Relaxed structures: HfZrN2

Films of HfZrN2 with (10-10) faces were cut to different thicknesses. Each has the bulk's composition, and bare surfaces. Indices refer to the conventional cell of the ordered crystal (R-3m). On the cubic axes of the simpler crystal in which Zr and Hf aren't told apart, (10-10) is of the type {211}. The in-plane lattice was held at the bulk's, and all atoms relaxed.

The (10-10) surface of HfZrN2 (R-3m), 3.7 Å film, relaxed in PBEsol (VASP):
16
Lattice="3.1941 0.0005 0 -0.0111 15.7184 0 0 0 15.7683" pbc="T T F"
N 1.588 14.174 5.963
Zr -0.009 12.9 6.237
Zr 1.596 2.402 6.81
Hf 1.59 9.37 7.018
N 1.59 11.491 7.3
N 1.593 7.234 7.532
N 0 0.956 7.662
Hf 1.588 15.078 7.751
Hf -0.004 5.849 8.017
N 1.594 4.253 8.106
N -0.009 13.693 8.236
N -0.006 9.436 8.468
Hf -0.007 11.558 8.751
Zr -0.001 2.806 8.958
Zr 1.593 8.027 9.531
N -0.004 6.753 9.806

The (10-10) surface of HfZrN2 (R-3m), 4.6 Å film, relaxed in PBEsol (VASP):
20
Lattice="3.1941 0.0005 0 -0.0111 15.7184 0 0 0 16.6906" pbc="T T F"
N 1.593 6.482 6.688
N 1.588 14.405 6.656
Zr 1.596 2.583 6.75
Hf 1.59 10.471 6.752
Zr -0.009 13.261 7.141
Hf -0.004 5.369 7.198
N -0.006 9.302 7.528
N 0 1.377 7.566
Zr 1.592 7.844 8.345
N 1.589 11.763 8.335
Hf 1.587 15.703 8.345
N 1.595 3.925 8.355
N -0.009 14.311 9.125
N -0.004 6.386 9.162
Zr -0.001 2.427 9.55
Hf -0.006 10.319 9.492
Hf 1.594 5.218 9.939
Zr 1.588 13.105 9.94
N 1.597 1.284 10.034
N 1.591 9.207 10.003

The (10-10) surface of HfZrN2 (R-3m), 5.5 Å film, relaxed in PBEsol (VASP):
24
Lattice="3.1941 0.0005 0 -0.0111 15.7184 0 0 0 17.613" pbc="T T F"
Zr 1.596 2.648 6.741
N 1.593 6.375 6.673
Hf 1.59 10.55 6.667
N 1.588 14.335 6.716
Zr -0.009 13.25 7.345
Hf -0.004 5.35 7.376
N -0.006 9.317 7.381
N 0 1.379 7.529
Zr 1.592 7.875 8.085
Hf 1.598 0.02 8.203
N 1.59 11.718 8.34
N 1.595 3.905 8.393
N -0.004 6.544 9.22
N -0.01 14.45 9.273
Hf -0.006 10.43 9.41
Zr -0.001 2.574 9.528
N 1.591 9.07 10.084
N 1.597 1.132 10.232
Hf 1.595 5.099 10.237
Zr 1.589 12.918 10.268
N -0.002 4.074 10.94
Zr -0.005 7.802 10.872
N -0.008 11.832 10.897
Hf -0.01 15.617 10.946
